Relaxed structures: InAl2

In InAl2, one Al atom in 18 was replaced by Ga, Ge or Cd. All runs used one cell of 27 atoms, in which the atoms and the lattice relaxed.

InAl2 (P-3m1), relaxed in r2SCAN (VASP):
{"group": "P-3m1", "cell": {"a": 3.021, "c": 7.372}, "sites": [["Al", "2d", "1/3", "2/3", 0.3513], ["In", "1a", 0, 0, 0]]}

InAl2 (P-3m1), relaxed in PBEsol (VASP):
{"group": "P-3m1", "cell": {"a": 3.028, "c": 7.386}, "sites": [["Al", "2d", "1/3", "2/3", 0.6506], ["In", "1a", 0, 0, 0]]}

Ga substituting for Al in InAl2 (P-3m1), 1 in 18, relaxed in r2SCAN (VASP):
{"group": "R3m", "cell": {"a": 9.079, "c": 22.14}, "sites": [["Al", "3a", 0, 0, 0.2285], ["Al", "3a", 0, 0, 0.5615], ["Al", "9b", 0.1085, 0.5543, 0.6608], ["Al", "9b", 0.1104, 0.5552, 0.3271], ["Al", "9b", 0.111, 0.222, 0.3276], ["Al", "18c", 0.003, 0.3337, 0.228], ["Ga", "3a", 0, 0, 0.8963], ["In", "9b", 0.2221, 0.4441, 0.7783], ["In", "9b", 0.2221, 0.1111, 0.4441], ["In", "9b", 0.2221, 0.1111, 0.7774]]}

Ga substituting for Al in InAl2 (P-3m1), 1 in 18, relaxed in PBEsol (VASP):
{"group": "R3m", "cell": {"a": 9.095, "c": 22.182}, "sites": [["Al", "3a", 0, 0, 0.1054], ["Al", "3a", 0, 0, 0.7725], ["Al", "9b", 0.2215, 0.443, 0.0053], ["Al", "9b", 0.2218, 0.4437, 0.3388], ["Al", "9b", 0.2222, 0.4443, 0.672], ["Al", "18c", 0.0005, 0.3356, 0.4392], ["Ga", "3a", 0, 0, 0.4382], ["In", "9b", 0.1108, 0.5554, 0.8884], ["In", "9b", 0.111, 0.222, 0.5556], ["In", "9b", 0.111, 0.2221, 0.8894]]}

Ge substituting for Al in InAl2 (P-3m1), 1 in 18, relaxed in r2SCAN (VASP) (doubtful: the k-mesh, or the interpolation on it, may be too coarse):
{"group": "R3m", "cell": {"a": 9.324, "c": 21.19}, "sites": [["Al", "3a", 0, 0, 0.4396], ["Al", "3a", 0, 0, 0.7739], ["Al", "9b", 0.2095, 0.419, 0.6741], ["Al", "9b", 0.2158, 0.1079, 0.3379], ["Al", "9b", 0.2214, 0.4428, 0.3399], ["Al", "18c", 0.0055, 0.3256, 0.4398], ["Ge", "3a", 0, 0, 0.0898], ["In", "9b", 0.1098, 0.2197, 0.5579], ["In", "9b", 0.1101, 0.5551, 0.558], ["In", "9b", 0.1105, 0.221, 0.2181]]}

Ge substituting for Al in InAl2 (P-3m1), 1 in 18, relaxed in PBEsol (VASP) (doubtful: the k-mesh, or the interpolation on it, may be too coarse):
{"group": "R3m", "cell": {"a": 9.301, "c": 21.248}, "sites": [["Al", "3a", 0, 0, 0.1064], ["Al", "3a", 0, 0, 0.7729], ["Al", "9b", 0.2172, 0.4344, 0.0056], ["Al", "9b", 0.2215, 0.1107, 0.6722], ["Al", "9b", 0.2222, 0.1111, 0.0055], ["Al", "18c", 0.0016, 0.3378, 0.4397], ["Ge", "3a", 0, 0, 0.4312], ["In", "9b", 0.1106, 0.5553, 0.89], ["In", "9b", 0.1106, 0.2213, 0.8894], ["In", "9b", 0.1108, 0.2216, 0.5544]]}

Cd substituting for Al in InAl2 (P-3m1), 1 in 18, relaxed in r2SCAN (VASP):
{"group": "R3m", "cell": {"a": 9.094, "c": 22.321}, "sites": [["Al", "3a", 0, 0, 0.2278], ["Al", "3a", 0, 0, 0.5628], ["Al", "9b", 0.1052, 0.5526, 0.6625], ["Al", "9b", 0.1067, 0.5533, 0.3264], ["Al", "9b", 0.1093, 0.2187, 0.3284], ["Al", "18c", 0.0026, 0.3394, 0.895], ["Cd", "3a", 0, 0, 0.8915], ["In", "9b", 0.2216, 0.4433, 0.4395], ["In", "9b", 0.222, 0.111, 0.1116], ["In", "9b", 0.2221, 0.4443, 0.1141]]}

Cd substituting for Al in InAl2 (P-3m1), 1 in 18, relaxed in PBEsol (VASP):
{"group": "R3m", "cell": {"a": 9.106, "c": 22.317}, "sites": [["Al", "3a", 0, 0, 0.2273], ["Al", "3a", 0, 0, 0.5619], ["Al", "9b", 0.1068, 0.5534, 0.663], ["Al", "9b", 0.1078, 0.5539, 0.327], ["Al", "9b", 0.1096, 0.2192, 0.3287], ["Al", "18c", 0.0019, 0.3378, 0.8944], ["Cd", "3a", 0, 0, 0.8916], ["In", "9b", 0.2217, 0.4434, 0.4405], ["In", "9b", 0.222, 0.111, 0.1116], ["In", "9b", 0.2222, 0.4444, 0.1135]]}
